HfPd2NiSi4 (Pm)

This crystal was derived from HfPt2NiSi4 (Pm; itself made from PtSi by substitution) by replacing Pt by Pd.

VASP relaxed the cell in r2SCAN, with PBE PAW potentials (Si, Ni, Pd, Hf_pv), a 450 eV cutoff, Gaussian smearing of 0.1 eV. A copy was also relaxed with PBEsol (VASP) and the machine-learned potential PET-OMat-S.

Computing times, on virtual CPUs of a shared Intel Xeon server
Method | k-points | One run
r2SCAN (VASP) | 7×11×7 | not given
r2SCAN (GPAW) | 7×11×7 | 7.2 min on 8 CPUs
PBEsol (VASP) | 7×11×7 | not given
LAK (VASP) | 7×11×7 | not given
PET-OMat-S | n/a | under 1 s on 1 CPU
One run is the wall time to compute the 8-atom cell from scratch, at fixed geometry with those k-points, plus any analysis of its bands, orbitals and charges, which differs between methods.

The cell's proportions changed by 33% as it relaxed. The properties listed below are for a state with no moment on Ni. The density of states is a broadened average over interpolated bands, and can be 20% or more from the value at the Fermi level itself.

data_HfPd2NiSi4
_symmetry_space_group_name_H-M 'Pm'
_symmetry_Int_Tables_number 6
_cell_length_a 5.778
_cell_length_b 3.161
_cell_length_c 6.571
_cell_angle_alpha 90
_cell_angle_beta 91.4
_cell_angle_gamma 90
loop_
_atom_site_label
_atom_site_fract_x
_atom_site_fract_y
_atom_site_fract_z
Si1 0.6656 0 0.9068
Si2 0.3522 0.5 0.0366
Si3 0.1846 0 0.5737
Si4 0.8085 0.5 0.4694
Ni1 0.4889 0.5 0.696
Hf1 0.0042 0 0.1946
Pd1 0.4971 0 0.3106
Pd2 0.9989 0.5 0.8122

At 0 K, PET-OMat-S finds no imaginary vibration in a supercell of 16 atoms.

Formation energy (eV/atom): r2SCAN gives −0.362, PBEsol gives −0.473, PET-OMat-S gives −0.406
Volume per atom (Å³): r2SCAN gives 15.00, PBEsol gives 14.61, PET-OMat-S gives 15.15
Bulk modulus (GPa): PET-OMat-S gives 135
Density of states at E_F (states/eV per atom): r2SCAN gives 0.46, PBEsol gives 0.48

It has no band gap in r2SCAN.